Relaxed structures: HfZrO4

In HfZrO4, every Zr atom was replaced by V or Sn. Each began in the structure of HfZrO4, and the atoms and the lattice relaxed within its symmetry.

HfVO4 (P4/mmm), held on the lattice of HfZrO4, spin-polarized, relaxed in PBEsol (VASP):
{"group": "P4/mmm", "cell": {"a": 3.566, "c": 5.044}, "sites": [["Hf", "1a", 0, 0, 0], ["O", "4i", 0, 0.5, 0.2588], ["V", "1d", 0.5, 0.5, 0.5]]}
